Relaxed structures: CuCl

In CuCl, every Cu atom was replaced by Li, Ag or Au. Each began in the structure of CuCl, and the atoms and the lattice relaxed within its symmetry.

CuCl (P63mc), relaxed in PBE+D3 (GPAW):
{"group": "P6_3mc", "cell": {"a": 3.773, "c": 6.267}, "sites": [["Cl", "2b", "1/3", "2/3", 0.0035], ["Cu", "2b", "1/3", "2/3", 0.3715]]}

CuCl (P63mc), relaxed in PBE (CP2K):
{"group": "P6_3mc", "cell": {"a": 3.818, "c": 6.357}, "sites": [["Cl", "2b", "1/3", "2/3", 0.0042], ["Cu", "2b", "1/3", "2/3", 0.3708]]}

LiCl (P63mc), relaxed in PBE+D3 (GPAW):
{"group": "P6_3mc", "cell": {"a": 3.882, "c": 6.198}, "sites": [["Cl", "2b", "1/3", "2/3", 0.9966], ["Li", "2b", "1/3", "2/3", 0.3784]]}

LiCl (P63mc), relaxed in PBE (CP2K):
{"group": "P6_3mc", "cell": {"a": 3.948, "c": 6.286}, "sites": [["Cl", "2b", "1/3", "2/3", 0.9963], ["Li", "2b", "1/3", "2/3", 0.3787]]}

AgCl (P63mc), relaxed in PBE+D3 (GPAW) (doubtful: it relaxed to a cell whose proportions differ from the given one's by over 8%):
{"group": "P6_3mc", "cell": {"a": 4.382, "c": 6.185}, "sites": [["Ag", "2b", "1/3", "2/3", 0.4088], ["Cl", "2b", "1/3", "2/3", 0.9662]]}

AuCl (P63mc), unstable to distortion according to a learned potential, relaxed in PBEsol (VASP) (doubtful):
{"group": "P6_3mc", "cell": {"a": 3.494, "c": 8.159}, "sites": [["Au", "2b", "1/3", "2/3", 0.329], ["Cl", "2b", "1/3", "2/3", 0.046]]}

AuCl (P63mc), unstable to distortion according to a learned potential, relaxed in PBE+D3 (GPAW):
{"group": "P6_3mc", "cell": {"a": 3.599, "c": 8.22}, "sites": [["Au", "2b", "1/3", "2/3", 0.3301], ["Cl", "2b", "1/3", "2/3", 0.0449]]}
